Relaxed structures: Co3S4

In Co3S4, one Co atom in 12 (4-fold site) was replaced by Zn or Ga. All runs used one cell of 28 atoms, in which the atoms and the lattice relaxed.

Co3S4 (I41/amd), relaxed in r2SCAN+rVV10 (VASP):
{"group": "I4_1/amd", "origin": 2, "cell": {"a": 6.52, "c": 9.232}, "sites": [["Co", "4a", 0, 0.25, 0.875], ["Co", "8d", 0, 0, 0.5], ["S", "16h", 0, 0.0141, 0.2575]]}

Zn substituting for Co (4-fold site) in Co3S4 (I41/amd), 1 in 12, spin-polarized, relaxed in PBE (VASP):
{"group": "P-4m2", "cell": {"a": 6.634, "c": 9.375}, "sites": [["Co", "1c", 0.5, 0.5, 0.5], ["Co", "2g", 0, 0.5, 0.7514], ["Co", "4j", 0, 0.2501, 0.3792], ["Co", "4k", 0.2531, 0.5, 0.1271], ["S", "4j", 0, 0.2349, 0.6181], ["S", "4j", 0, 0.2818, 0.1442], ["S", "4k", 0.2351, 0.5, 0.3715], ["S", "4k", 0.2669, 0.5, 0.8834], ["Zn", "1a", 0, 0, 0]]}

Ga substituting for Co (4-fold site) in Co3S4 (I41/amd), 1 in 12, spin-polarized, relaxed in PBE (VASP):
{"group": "P-4m2", "cell": {"a": 6.646, "c": 9.375}, "sites": [["Co", "1c", 0.5, 0.5, 0.5], ["Co", "2g", 0, 0.5, 0.7515], ["Co", "4j", 0, 0.2477, 0.3806], ["Co", "4k", 0.2553, 0.5, 0.1261], ["Ga", "1a", 0, 0, 0], ["S", "4j", 0, 0.2355, 0.6178], ["S", "4j", 0, 0.282, 0.1444], ["S", "4k", 0.2344, 0.5, 0.3718], ["S", "4k", 0.2686, 0.5, 0.8826]]}

Ga substituting for Co (4-fold site) in Co3S4 (I41/amd), 1 in 12, spin-polarized, relaxed in r2SCAN+rVV10 (VASP) (doubtful):
{"group": "P-4m2", "cell": {"a": 6.687, "c": 9.457}, "sites": [["Co", "1c", 0.5, 0.5, 0.5], ["Co", "2g", 0, 0.5, 0.7487], ["Co", "4j", 0, 0.2493, 0.3762], ["Co", "4k", 0.2531, 0.5, 0.1243], ["Ga", "1a", 0, 0, 0], ["S", "4j", 0, 0.2265, 0.6124], ["S", "4j", 0, 0.2785, 0.1397], ["S", "4k", 0.2269, 0.5, 0.364], ["S", "4k", 0.274, 0.5, 0.886]]}
